Relaxed structures from a DFT study of Al on Ca's site in CaF2 (Fm-3m)

They can include metastable forms and reference structures, such as a clean host or a free molecule. Learned potentials proposed many of the starting structures, and made any amorphous part.

A periodic cell (AlCa38F78, charge -1), relaxed in r2SCAN:
117
Lattice="-8.1575 5.4383 8.1575 -8.1575 -8.1575 5.4383 8.1575 5.4383 8.1575" pbc="T T T"
F -1.464 -1.463 1.456
Ca -2.714 0.006 2.72
F -4.073 -4.075 4.077
F -4.08 -1.356 4.086
F -1.355 -1.357 4.111
F -4.078 1.366 4.08
F -1.355 1.354 4.132
F 1.36 1.353 4.138
Ca -5.44 -5.442 5.443
Ca -2.718 -2.717 5.435
Ca -5.434 0.008 5.441
Ca -2.712 2.719 5.442
Ca 2.72 2.715 5.441
Ca 0.004 0.001 5.454
F -6.701 3.985 6.701
F -4.074 -4.073 6.8
F -6.801 -4.025 6.792
F -4.076 -1.357 6.798
F -1.364 -1.36 6.801
F -6.792 -1.347 6.8
F -6.797 1.335 6.798
F -4.074 1.357 6.801
F -1.357 1.362 6.822
F 1.365 1.362 6.828
F -4.038 4.079 6.8
F -1.34 4.074 6.802
F 1.359 4.075 6.8
F 4.059 4.078 6.801
F -6.639 -6.645 6.957
Ca -8.153 -5.445 8.153
Ca -5.439 -2.723 8.153
Ca -8.155 -0.005 8.158
Ca -2.716 0.001 8.163
Ca -5.434 2.724 8.165
Ca 0.005 2.716 8.168
Ca -2.7 5.439 8.159
Ca 2.713 5.44 8.159
F -9.514 -4.081 9.52
F -6.793 -4.084 9.522
F -4.078 -4.078 9.516
F -9.515 -1.375 9.52
F -6.793 -1.379 9.518
F -4.082 -1.359 9.514
F -1.358 -1.361 9.484
F -9.514 1.322 9.514
F -6.8 1.311 9.515
F -4.072 1.358 9.52
F -1.358 1.363 9.526
F 1.367 1.364 9.525
F -4.028 4.083 9.516
F -1.337 4.081 9.522
F 1.352 4.082 9.523
F 4.045 4.083 9.516
F -6.668 3.946 9.642
Ca -8.153 -2.728 10.873
Ca -2.722 -2.713 10.876
Ca -10.871 -0.003 10.881
Ca -5.438 -0.001 10.876
Ca 0.006 0 10.884
Ca -8.153 2.724 10.875
Ca -2.715 2.725 10.88
Ca 2.72 2.724 10.884
Ca -5.439 5.442 10.872
Ca 0.004 5.448 10.879
F -1.464 -1.26 12.135
F -12.186 -1.365 12.24
F -9.493 -1.361 12.231
F -6.807 -1.361 12.234
F -4.114 -1.363 12.235
F -9.516 1.358 12.237
F -6.793 1.358 12.232
F -4.081 1.363 12.236
F -1.355 1.401 12.239
F 1.356 1.411 12.243
F -4.071 4.082 12.241
F -1.359 4.102 12.237
F 1.365 4.106 12.234
F -4.074 6.803 12.241
F -1.355 6.807 12.234
F 1.363 6.807 12.235
F -6.8 4.081 12.278
Ca -8.154 0.005 13.59
Ca -2.716 0.003 13.599
Ca -5.436 2.724 13.592
Ca 0.002 2.737 13.598
Ca -2.719 5.446 13.596
Ca 0.009 8.162 13.595
F -12.175 -1.363 14.95
F -9.515 1.36 14.944
F -6.796 1.36 14.94
F -1.413 9.467 14.897
F -9.495 -1.353 14.957
F -6.809 -1.353 14.954
F -4.128 -1.36 14.952
F -4.079 1.368 14.956
F -1.356 1.409 14.953
F -6.79 4.078 14.957
F -4.076 4.081 14.958
F -1.362 4.095 14.955
F -4.078 6.795 14.958
F -1.358 6.788 14.956
F -1.499 -1.226 15.088
Ca -10.876 0.002 16.311
Ca -5.435 0.005 16.311
Ca -8.156 2.722 16.307
Ca -2.714 2.717 16.315
Ca -5.438 5.436 16.322
Ca -2.721 8.157 16.322
Al -0.051 10.819 16.257
F -6.797 1.365 17.635
F -6.801 4.076 17.634
F -9.516 1.363 17.654
F -4.074 1.36 17.675
F -4.071 4.081 17.671
F -4.079 6.796 17.681
Ca -5.434 2.724 19.037
F -6.662 4.211 20.259

A periodic cell (AlCa38F78, atomic moments summing to 0.4 μB), relaxed in r2SCAN:
117
Lattice="-8.1575 5.4383 8.1575 -8.1575 -8.1575 5.4383 8.1575 5.4383 8.1575" pbc="T T T"
F -1.497 -1.489 1.503
Ca -2.724 -0.065 2.728
F -1.363 1.35 4.025
F 1.365 1.351 4.023
F -4.072 -4.084 4.079
F -4.083 -1.385 4.085
F -1.351 -1.36 4.145
F -4.078 1.329 4.076
Ca -5.386 -5.41 5.436
Ca -2.701 -2.725 5.445
Ca -5.446 -0.019 5.443
Ca 0.001 -0.013 5.45
Ca -2.728 2.694 5.442
Ca 2.729 2.695 5.442
F -6.935 -6.849 6.664
F -6.665 3.946 6.664
F -6.793 -4.138 6.8
F -4.07 -4.087 6.801
F -6.798 -1.427 6.793
F -4.077 -1.376 6.8
F -1.358 -1.367 6.847
F -6.801 1.282 6.8
F -4.08 1.34 6.8
F -1.36 1.348 6.782
F 1.362 1.347 6.784
F -4.023 4.072 6.798
F -1.351 4.067 6.793
F 1.352 4.068 6.792
F 4.026 4.072 6.8
Ca 0.001 2.721 8.14
Ca -8.156 -5.417 8.209
Ca -5.429 -2.735 8.164
Ca -8.157 -0.038 8.155
Ca -2.733 -0.011 8.161
Ca -5.471 2.717 8.157
Ca -2.719 5.426 8.154
Ca 2.721 5.426 8.154
F -9.516 -4.095 9.523
F -6.797 -4.096 9.525
F -4.081 -4.109 9.511
F -9.521 -1.402 9.52
F -6.792 -1.402 9.517
F -4.078 -1.386 9.518
F -9.51 1.291 9.509
F -6.802 1.291 9.511
F -4.072 1.345 9.522
F -1.357 1.357 9.503
F 1.36 1.356 9.501
F -4.026 4.076 9.513
F -1.345 4.069 9.511
F 1.346 4.068 9.514
F 4.026 4.077 9.51
F -1.365 -1.362 9.586
F -6.661 3.951 9.656
Ca 0.001 0.03 10.825
Ca -8.156 2.717 10.849
Ca -2.721 -2.786 10.875
Ca -8.156 -2.727 10.887
Ca -10.871 -0.01 10.865
Ca -5.442 -0.01 10.864
Ca -2.724 2.715 10.863
Ca 2.725 2.715 10.863
Ca -5.433 5.374 10.884
Ca 0 5.425 10.878
F -12.295 -1.365 12.23
F -9.529 -1.369 12.235
F -6.784 -1.369 12.237
F -4.019 -1.364 12.228
F -9.522 1.348 12.234
F -6.792 1.348 12.232
F -1.363 1.31 12.225
F 1.364 1.309 12.229
F -4.084 1.353 12.239
F -1.356 4.042 12.235
F 1.357 4.042 12.233
F -4.074 4.054 12.24
F -4.079 6.768 12.236
F -1.36 6.773 12.231
F 1.359 6.772 12.233
F -6.804 4.079 12.305
F -1.223 -1.405 12.377
F 1.223 -1.405 12.377
Al 0 -2.181 13.599
Ca -8.157 -0.003 13.587
Ca -2.771 0.029 13.594
Ca -5.455 2.713 13.603
Ca 0 2.692 13.591
Ca -2.711 5.419 13.602
Ca 0 8.148 13.625
F -1.221 -1.408 14.82
F -1.491 9.387 14.819
F -6.786 -1.371 14.949
F -9.514 1.346 14.941
F -6.801 1.346 14.943
F -1.359 4.012 14.948
F -12.293 -1.365 14.957
F -9.529 -1.372 14.951
F -4.021 -1.365 14.959
F -1.364 1.299 14.959
F -4.087 1.351 14.958
F -6.798 4.071 15.003
F -4.079 4.061 14.96
F -1.355 6.721 14.96
F -4.076 6.78 14.956
Ca -10.87 -0.025 16.32
Ca -5.445 -0.025 16.32
Ca -8.157 2.703 16.326
Ca -2.728 2.703 16.322
Ca -5.423 5.426 16.32
Ca -2.685 8.156 16.315
F -9.517 1.35 17.622
F -6.798 1.349 17.621
F -4.076 1.327 17.673
F -6.791 4.075 17.748
F -4.079 4.052 17.675
F -4.083 6.782 17.682
Ca -5.435 2.651 19.034

A periodic cell (AlCa38F78, charge +1), relaxed in r2SCAN:
117
Lattice="-8.1575 5.4383 8.1575 -8.1575 -8.1575 5.4383 8.1575 5.4383 8.1575" pbc="T T T"
F -0.937 -0.927 0.945
Ca -2.686 0.036 2.691
F -1.345 -1.352 3.938
F -1.374 1.382 4.022
F 1.347 1.365 3.982
F -4.063 -4.057 4.067
F -4.053 -1.318 4.052
F -4.067 1.371 4.069
Ca -5.407 -5.397 5.419
Ca -2.703 -2.702 5.413
Ca -5.435 0.018 5.436
Ca -0.004 0.006 5.425
Ca 2.698 2.706 5.411
Ca -2.76 2.735 5.453
F -6.949 -7.218 6.63
F -6.798 -4.181 6.789
F -4.079 -4.062 6.775
F -6.795 -1.36 6.791
F -4.075 -1.356 6.781
F -1.359 -1.353 6.777
F -4.082 1.36 6.816
F -1.37 1.369 6.765
F 1.347 1.357 6.76
F -6.792 1.483 6.794
F -4.24 4.084 6.818
F -1.435 4.09 6.803
F 1.312 4.087 6.785
F 3.975 4.075 6.788
F -7.219 4.508 7.226
Ca -0.002 2.732 8.133
Ca -8.18 -5.389 8.19
Ca -5.439 -2.721 8.151
Ca -8.153 -0.009 8.155
Ca -2.718 -0.006 8.151
Ca -5.43 2.686 8.239
F -9.538 -4.063 9.533
F -6.819 -4.074 9.51
F -4.1 -4.108 9.486
F -6.799 -1.402 9.518
F -4.079 -1.384 9.502
F -9.529 -1.303 9.523
F -6.796 1.244 9.525
F -4.064 1.334 9.535
F -1.35 1.363 9.501
F 1.361 1.373 9.493
F -9.516 1.509 9.518
F -3.98 4.075 9.518
F -1.313 4.08 9.511
F 1.423 4.086 9.504
F 4.237 4.086 9.503
F -1.37 -1.348 9.583
F -6.563 3.832 9.752
Ca -2.744 -2.796 10.846
Ca 0.016 0.045 10.836
Ca -8.176 -2.705 10.886
Ca -10.872 0.039 10.866
Ca -5.421 -0.032 10.886
Ca -8.072 2.69 10.898
Ca -2.703 2.698 10.875
Ca 2.751 2.745 10.857
Ca -5.415 5.367 10.905
Ca 0.015 5.428 10.868
F -6.782 -1.365 12.247
F -3.991 -1.363 12.228
F -12.296 -1.339 12.236
F -9.536 -1.342 12.238
F -1.347 1.234 12.238
F -9.495 1.365 12.232
F 1.385 1.387 12.209
F -4.066 4.034 12.247
F -1.341 4.019 12.229
F 1.377 4.083 12.236
F -4.08 6.767 12.234
F -1.372 6.764 12.218
F 1.348 6.797 12.24
F -6.771 1.343 12.269
F -4.071 1.351 12.255
F -6.799 4.079 12.348
F -1.207 -1.785 12.395
F 1.145 -1.247 12.44
Ca -10.895 -2.707 13.6
Ca -5.42 -2.715 13.588
Al -0.002 -2.406 13.596
Ca -8.156 0.001 13.611
Ca -2.752 0.034 13.613
Ca -5.441 2.709 13.635
Ca 0.007 2.702 13.595
Ca -2.718 5.398 13.587
Ca -0.081 8.119 13.583
F -1.142 -1.249 14.742
F -1.585 9.274 14.724
F -9.525 1.368 14.923
F -4.09 6.785 14.93
F -12.323 -1.35 14.951
F -9.535 -1.364 14.951
F -6.772 -1.353 14.961
F -4.021 -1.352 14.966
F -4.087 1.348 14.987
F -6.808 1.359 15.029
F -1.379 1.371 14.974
F -1.352 4.034 14.955
F -6.81 4.08 15.014
F -4.085 4.074 14.975
F -1.361 6.686 14.96
Ca -2.733 8.133 16.232
Ca -10.894 -0.018 16.295
Ca -8.175 2.722 16.331
Ca -2.734 2.738 16.339
Ca -5.44 5.448 16.311
Ca -5.452 0.008 16.357
F -9.523 1.349 17.579
F -4.117 1.391 17.715
F -6.811 4.085 17.745
F -4.103 4.092 17.702
F -4.08 6.808 17.656
F -6.817 1.36 17.831
Ca -5.477 2.761 19.071

A periodic cell (AlCa38F78, charge +1), relaxed in r2SCAN:
117
Lattice="-8.1575 5.4383 8.1575 -8.1575 -8.1575 5.4383 8.1575 5.4383 8.1575" pbc="T T T"
F -1.519 -1.531 1.56
Ca -2.753 -0.074 2.742
F -1.349 1.35 3.945
F -4.094 -4.097 4.107
F -4.09 -1.407 4.087
F -4.074 1.326 4.069
F 1.383 1.383 4.055
F -1.359 -1.362 4.161
Ca -5.441 -0.042 5.428
Ca 0.007 0.003 5.426
Ca -2.697 2.705 5.405
Ca -5.409 -5.412 5.481
Ca -2.718 -2.728 5.476
Ca 2.763 2.742 5.467
Al -8.037 -8.021 5.557
F -6.608 3.91 6.638
F -6.873 -6.853 6.715
F -1.348 1.361 6.739
F -6.791 -4.105 6.808
F -4.078 -4.085 6.834
F -6.81 -1.406 6.802
F -4.079 -1.366 6.805
F -1.346 -1.356 6.809
F -6.796 1.267 6.798
F -4.073 1.347 6.761
F 1.372 1.365 6.782
F -3.991 4.071 6.784
F -1.325 4.081 6.788
F 1.425 4.088 6.799
F 4.247 4.09 6.818
Ca -2.719 0.01 8.131
Ca -5.419 2.683 8.086
Ca -0.001 2.728 8.136
Ca -8.123 -5.41 8.185
Ca -5.432 -2.699 8.178
Ca -8.164 -0.004 8.163
Ca -2.738 5.439 8.158
F -7.132 4.346 9.178
F -9.494 -4.088 9.501
F -6.784 -4.064 9.53
F -4.062 -4.043 9.541
F -9.526 -1.394 9.52
F -1.36 -1.354 9.466
F -6.804 -1.316 9.518
F -4.082 -1.327 9.524
F -9.527 1.268 9.536
F -4.083 1.373 9.491
F -1.382 1.383 9.487
F 1.34 1.358 9.503
F -6.809 1.483 9.519
F -4.225 4.091 9.509
F -1.416 4.089 9.504
F 1.317 4.074 9.515
F 3.994 4.068 9.524
Ca -0.072 0.029 10.833
Ca -8.158 -2.708 10.886
Ca -2.717 -2.628 10.888
Ca -10.906 -0.036 10.891
Ca -5.469 0.035 10.866
Ca -8.234 2.676 10.915
Ca 2.689 2.689 10.881
Ca -2.75 2.752 10.861
Ca -0.009 5.428 10.875
Ca -5.416 5.479 10.904
F -1.48 -1.175 12.128
F -6.804 4.086 12.116
F -12.38 -1.375 12.243
F -9.572 -1.368 12.248
F -6.836 -1.351 12.241
F -4.152 -1.338 12.232
F 1.341 1.214 12.242
F -6.827 1.365 12.241
F -4.107 1.392 12.208
F -1.377 1.445 12.216
F 1.345 4.016 12.234
F -4.087 4.119 12.235
F -1.373 4.106 12.24
F 1.379 6.767 12.226
F -9.551 1.337 12.277
F -4.069 6.819 12.257
F -1.336 6.811 12.251
Ca -2.763 0.039 13.525
Ca -5.431 -2.713 13.6
Ca -8.167 -0.008 13.617
Ca -5.45 2.732 13.583
Ca -0.013 2.706 13.593
Ca -2.709 5.461 13.612
Ca 0.087 8.134 13.586
F -1.109 -1.708 14.645
F -3.959 -1.357 14.95
F -1.36 1.241 14.946
F -6.796 1.362 14.934
F -4.082 1.373 14.925
F -6.797 4.085 14.946
F -9.528 -1.356 14.973
F -6.767 -1.367 14.953
F -12.251 -1.343 14.98
F -9.511 1.361 15.03
F -4.079 4.086 14.952
F -1.359 4.08 14.955
F -4.069 6.803 14.992
F -1.356 6.937 14.971
F -0.904 9.974 15.425
Ca -5.414 -0.019 16.286
Ca -8.145 2.725 16.329
Ca -2.72 2.707 16.303
Ca -5.443 5.43 16.324
Ca -10.853 0.019 16.369
Ca -2.727 8.142 16.408
F -6.785 1.343 17.595
F -4.062 1.327 17.649
F -4.079 4.049 17.666
F -4.095 6.776 17.707
F -6.793 4.08 17.777
F -9.504 1.371 17.856
Ca -5.419 2.644 18.997
F -7.117 3.722 20.628

A periodic cell (AlCa19F40, charge +1), relaxed in r2SCAN:
60
Lattice="-2.7192 5.4383 8.1575 8.1575 5.4383 2.7192 -8.1575 5.4383 -2.7192" pbc="T T T"
F -4.175 4.056 -1.365
F -6.555 7.044 -1.151
Ca -2.756 2.753 -0.068
Ca -5.421 5.48 0.011
Ca -2.717 8.102 0.026
Al -0.017 10.596 0.018
F 1.209 9.936 1.128
F -1.147 9.405 1.192
F 1.395 4.225 1.345
F -4.065 6.788 1.349
F 1.309 6.953 1.34
F -1.353 3.916 1.367
F -4.089 4.071 1.388
F -6.816 6.747 1.43
F -1.379 6.701 1.436
F 3.979 6.764 1.369
F -4.015 9.497 1.354
Ca 0.088 2.724 2.718
Ca -2.728 5.364 2.749
Ca 2.755 5.433 2.743
Ca -5.434 8.116 2.721
Ca -2.696 10.817 2.682
Ca -0.034 8.062 2.789
F 7.214 6.374 3.679
F -1.362 12.216 3.909
F -4.052 6.745 4.001
F -1.384 9.483 4.026
F 1.363 9.451 3.976
F -1.331 4.049 4.102
F 1.39 4.057 4.095
F 1.387 6.733 4.104
F 4.219 6.799 4.082
F -6.828 9.498 4.081
F -4.092 9.498 4.059
F -4.104 12.176 4.055
F -1.347 6.779 4.256
Ca 2.721 8.132 5.435
Ca -2.809 8.151 5.442
Ca 0.014 10.807 5.404
Ca -5.465 10.867 5.413
Ca -2.671 13.516 5.37
Ca -0.032 5.353 5.489
F -4.327 7.04 6.591
F -1.341 12.119 6.721
F 1.217 6.796 6.793
F -1.356 9.341 6.777
F 1.372 9.505 6.765
F -4.102 9.662 6.809
F -6.694 12.205 6.784
F 1.353 12.223 6.801
F -4.022 12.39 6.814
F 4.075 9.45 6.891
F -1.494 14.819 6.895
F -1.802 6.349 7.214
Ca 2.71 10.919 8.139
Ca 0.008 13.545 8.123
Ca 0.039 8.189 8.225
Ca -2.715 10.887 8.158
F 1.472 9.491 9.521
F 4.275 9.928 9.706

A periodic cell (AlCa38F78, charge +1), relaxed in r2SCAN:
117
Lattice="-8.1575 5.4383 8.1575 -8.1575 -8.1575 5.4383 8.1575 5.4383 8.1575" pbc="T T T"
Ca -2.689 -0.048 2.686
F -1.34 1.356 3.919
F -1.35 -1.369 4.017
F -4.042 1.324 4.036
F -4.082 -4.095 4.098
F -4.059 -1.38 4.051
F 1.37 1.371 4.171
Ca -2.72 -2.732 5.442
Ca -5.425 -0.023 5.412
Ca 0.017 -0.003 5.419
Ca -2.699 2.708 5.393
Ca -5.429 -5.419 5.521
Ca 2.74 2.736 5.46
F -1.348 -1.362 6.74
F -1.348 1.358 6.723
F -4.072 -4.069 6.823
F -6.798 -3.976 6.793
F -4.074 -1.358 6.777
F -6.808 -1.321 6.795
F -6.781 1.342 6.78
F -4.072 1.366 6.757
F 1.369 1.35 6.828
F -4.097 4.066 6.782
F -1.368 4.072 6.788
F 1.388 4.083 6.8
F 4.184 4.071 6.802
F -6.917 3.997 6.91
F -6.586 -6.578 7.021
Ca -2.717 0.009 8.115
Ca -5.407 2.691 8.121
Ca 0.001 2.717 8.14
Ca 2.738 5.426 8.149
Ca -8.078 -5.401 8.17
Ca -5.44 -2.68 8.164
Ca -8.164 0.017 8.154
Al -8.171 5.178 8.167
Ca -2.733 5.432 8.161
F -9.343 4.009 9.348
F -6.967 4.483 9.304
F -1.359 -1.361 9.407
F -9.503 -4.076 9.509
F -6.784 -4.045 9.533
F -4.079 -4.049 9.519
F -9.535 -1.36 9.516
F -6.816 -1.297 9.519
F -4.09 -1.317 9.504
F -9.545 1.338 9.54
F 1.338 1.349 9.521
F -4.088 1.37 9.489
F -1.385 1.373 9.482
F -6.812 1.492 9.508
F -4.175 4.083 9.52
F -1.378 4.083 9.503
F 1.375 4.06 9.514
F 4.124 4.052 9.517
Ca -2.743 -2.65 10.842
Ca -8.168 -2.708 10.882
Ca -10.914 -0.031 10.895
Ca -5.455 0.025 10.87
Ca -0.085 0.023 10.853
Ca -8.183 2.676 10.911
Ca 2.708 2.676 10.888
Ca -2.738 2.75 10.861
Ca 0.017 5.424 10.867
Ca -5.41 5.513 10.903
F -1.586 -1.136 12.012
F -12.402 -1.374 12.249
F -9.582 -1.368 12.244
F -6.843 -1.36 12.238
F -4.176 -1.355 12.229
F 1.354 1.208 12.236
F -6.811 1.36 12.24
F -4.093 1.383 12.211
F -1.363 1.465 12.222
F 1.368 4.019 12.229
F -6.79 4.071 12.15
F -4.077 4.104 12.247
F -1.36 4.116 12.233
F -1.335 6.796 12.242
F 1.385 6.778 12.22
F -9.523 1.344 12.254
F -4.057 6.825 12.266
Ca -2.729 0.032 13.512
Ca -8.155 -0.013 13.613
Ca -5.438 2.725 13.593
Ca -0.007 2.724 13.596
Ca -2.716 5.442 13.601
Ca 0.036 8.116 13.562
F -0.949 -1.75 14.535
F -6.724 -1.374 14.946
F -3.918 -1.369 14.93
F -4.075 1.358 14.931
F -12.135 -1.356 14.963
F -9.47 -1.368 14.965
F -1.365 1.239 14.956
F -9.505 1.359 14.992
F -6.789 1.35 14.969
F -6.797 4.072 14.968
F -4.081 4.074 14.969
F -1.362 4.08 14.96
F -4.077 6.782 14.981
F -1.358 6.906 14.963
F -1.156 9.914 15.134
Ca -10.854 0.011 16.342
Ca -5.398 -0.018 16.292
Ca -8.152 2.712 16.322
Ca -2.723 2.701 16.313
Ca -5.453 5.416 16.34
Ca -2.749 8.114 16.341
F -6.784 1.333 17.69
F -4.087 1.34 17.678
F -4.103 4.032 17.697
F -4.095 6.771 17.689
F -9.505 1.356 17.775
F -6.812 4.064 17.816
Ca -5.472 2.659 19.058
F -7.232 3.671 20.816

A periodic cell (AlCa38F78, charge -1), relaxed in r2SCAN:
117
Lattice="-8.1575 5.4383 8.1575 -8.1575 -8.1575 5.4383 8.1575 5.4383 8.1575" pbc="T T T"
F -1.382 -1.386 1.359
Ca -2.717 0.023 2.724
F -4.068 -4.071 4.074
F -4.079 -1.351 4.086
F -1.359 -1.361 4.071
F -4.077 1.37 4.08
F -1.355 1.351 4.144
F 1.357 1.347 4.159
Ca -5.443 -5.446 5.443
Ca -2.721 -2.72 5.433
Ca -5.432 0.01 5.443
Ca -2.706 2.725 5.441
Ca 2.719 2.711 5.436
Ca 0.005 0.002 5.452
F -6.687 3.956 6.685
F -4.07 -4.07 6.801
F -6.809 -4 6.786
F -4.075 -1.356 6.796
F -1.365 -1.361 6.779
F -6.794 -1.335 6.802
F -6.8 1.326 6.797
F -4.068 1.355 6.797
F -1.354 1.362 6.825
F 1.368 1.36 6.835
F -4.025 4.078 6.802
F -1.326 4.072 6.804
F 1.379 4.074 6.802
F 4.1 4.07 6.796
F -6.587 -6.59 7.013
Ca -8.15 -5.442 8.148
Ca -5.444 -2.726 8.145
Ca -8.155 0.004 8.16
Ca -2.711 0.003 8.16
Ca -5.425 2.724 8.161
Ca 0.011 2.711 8.17
Ca -2.687 5.438 8.16
Ca 2.721 5.438 8.159
F -9.513 -4.072 9.521
F -6.789 -4.082 9.526
F -4.077 -4.072 9.517
F -9.514 -1.361 9.521
F -6.796 -1.381 9.516
F -4.087 -1.358 9.508
F -1.36 -1.367 9.462
F -9.52 1.349 9.52
F -6.803 1.299 9.513
F -4.07 1.355 9.517
F -1.357 1.363 9.524
F 1.371 1.364 9.529
F -4.016 4.081 9.512
F -1.324 4.079 9.522
F 1.369 4.08 9.522
F 4.076 4.075 9.521
F -6.651 3.917 9.654
Ca -8.149 -2.73 10.872
Ca -2.728 -2.691 10.865
Ca -10.874 -0.006 10.891
Ca -5.437 0 10.873
Ca 0.008 -0.001 10.89
Ca -8.138 2.72 10.878
Ca -2.712 2.725 10.879
Ca 2.72 2.72 10.893
Ca -5.44 5.445 10.865
Ca 0.008 5.447 10.876
F -1.509 -1.232 12.104
F -12.155 -1.373 12.247
F -9.479 -1.361 12.231
F -6.806 -1.364 12.235
F -4.131 -1.367 12.233
F -9.51 1.358 12.242
F -6.792 1.356 12.232
F -4.085 1.365 12.232
F -1.355 1.416 12.242
F 1.349 1.442 12.25
F -4.069 4.084 12.24
F -1.359 4.113 12.236
F 1.368 4.121 12.234
F -4.068 6.808 12.245
F -1.348 6.81 12.234
F 1.367 6.811 12.232
F -6.805 4.078 12.282
Ca -8.152 0.002 13.592
Ca -2.716 0.014 13.598
Ca -5.431 2.729 13.589
Ca 0 2.752 13.597
Ca -2.723 5.451 13.591
Ca 0.028 8.159 13.587
F -12.15 -1.37 14.949
F -4.141 -1.365 14.948
F -6.796 1.361 14.934
F -6.793 4.075 14.948
F -9.484 -1.352 14.961
F -6.805 -1.354 14.952
F -9.514 1.36 14.957
F -4.082 1.374 14.953
F -1.357 1.434 14.951
F -4.076 4.086 14.959
F -1.365 4.124 14.958
F -4.079 6.795 14.965
F -1.366 6.831 14.953
F -1.322 9.554 15.004
F -1.536 -1.192 15.117
Ca -10.88 0 16.309
Ca -5.43 0.011 16.308
Ca -8.158 2.721 16.304
Ca -2.714 2.72 16.315
Ca -5.446 5.427 16.326
Ca -2.735 8.144 16.33
Al -0.171 10.692 16.257
F -6.801 1.364 17.624
F -6.81 4.066 17.609
F -9.523 1.357 17.696
F -4.073 1.363 17.674
F -4.066 4.084 17.67
F -4.079 6.794 17.68
Ca -5.434 2.729 19.045
F -6.592 4.282 20.19

A periodic cell (AlCa38F78, charge -1), relaxed in r2SCAN:
117
Lattice="-8.1575 5.4383 8.1575 -8.1575 -8.1575 5.4383 8.1575 5.4383 8.1575" pbc="T T T"
F -1.441 -1.414 1.413
Ca -2.722 0.004 2.735
F -4.064 -4.07 4.077
F -4.081 -1.356 4.09
F -1.356 -1.359 4.098
F -4.078 1.367 4.079
F -1.358 1.357 4.11
F 1.357 1.346 4.156
Ca -5.429 -5.449 5.442
Ca -2.714 -2.717 5.436
Ca -5.435 0.01 5.447
Ca -2.709 2.72 5.444
Ca 2.72 2.709 5.44
Ca 0.001 0 5.454
F -6.619 3.906 6.618
F -4.065 -4.071 6.802
F -6.806 -4.015 6.788
F -6.794 -1.358 6.799
F -4.074 -1.36 6.798
F -1.364 -1.36 6.805
F -6.806 1.301 6.803
F -4.065 1.35 6.798
F -1.351 1.361 6.817
F 1.368 1.357 6.834
F -3.992 4.083 6.802
F -1.315 4.07 6.8
F 1.374 4.074 6.801
F 4.068 4.076 6.802
F -6.606 -6.615 6.988
Ca -5.439 -2.729 8.149
Ca -8.138 -5.449 8.155
Ca -8.157 -0.012 8.157
Ca -2.714 -0.001 8.162
Ca -5.428 2.728 8.155
Ca 0.017 2.716 8.169
Ca -2.681 5.437 8.158
Ca 2.718 5.438 8.158
F -9.508 -4.078 9.52
F -6.788 -4.089 9.523
F -4.077 -4.084 9.516
F -9.512 -1.376 9.522
F -6.79 -1.392 9.515
F -4.082 -1.363 9.51
F -1.36 -1.359 9.509
F -9.514 1.335 9.516
F -6.803 1.283 9.507
F -4.064 1.35 9.52
F -1.352 1.361 9.519
F 1.371 1.363 9.528
F -3.993 4.081 9.511
F -1.315 4.078 9.523
F 1.367 4.081 9.523
F 4.057 4.083 9.518
F -6.61 3.892 9.69
Ca -8.14 -2.729 10.874
Ca -2.728 -2.72 10.859
Ca -10.867 -0.005 10.882
Ca -5.438 -0.001 10.868
Ca 0.021 0.001 10.885
Ca -8.137 2.725 10.868
Ca -2.71 2.723 10.875
Ca 2.72 2.722 10.888
Ca -5.432 5.435 10.864
Ca 0.015 5.447 10.879
F -12.152 -1.366 12.245
F -9.471 -1.36 12.228
F -6.787 -1.363 12.235
F -4.089 -1.362 12.232
F -1.415 -1.336 12.211
F -9.51 1.357 12.239
F -6.788 1.356 12.226
F -4.08 1.359 12.235
F -1.36 1.373 12.237
F 1.351 1.434 12.248
F -4.063 4.078 12.243
F -1.356 4.092 12.235
F 1.367 4.113 12.237
F -4.067 6.8 12.247
F -1.351 6.798 12.233
F 1.367 6.808 12.234
F -6.806 4.085 12.3
Al -0.185 -2.727 13.551
Ca -8.142 0.003 13.587
Ca -2.724 0.016 13.601
Ca -5.437 2.728 13.586
Ca -0.001 2.734 13.596
Ca -2.713 5.442 13.597
Ca 0.022 8.162 13.597
F -12.147 -1.366 14.949
F -9.511 1.357 14.943
F -6.793 1.362 14.926
F -1.408 9.498 14.93
F -9.475 -1.353 14.957
F -6.791 -1.355 14.952
F -4.107 -1.358 14.951
F -1.447 -1.295 15.017
F -4.08 1.37 14.954
F -1.36 1.385 14.957
F -6.791 4.078 14.958
F -4.076 4.08 14.957
F -1.363 4.086 14.954
F -4.078 6.79 14.959
F -1.362 6.795 14.958
Ca -10.869 -0.004 16.311
Ca -5.437 0.009 16.313
Ca -8.159 2.718 16.304
Ca -2.712 2.717 16.315
Ca -5.436 5.429 16.327
Ca -2.724 8.142 16.325
F -6.804 1.372 17.602
F -6.81 4.072 17.617
F -9.519 1.359 17.664
F -4.067 1.357 17.668
F -4.064 4.08 17.667
F -4.079 6.796 17.684
Ca -5.426 2.721 19.045
F -6.614 4.262 20.215
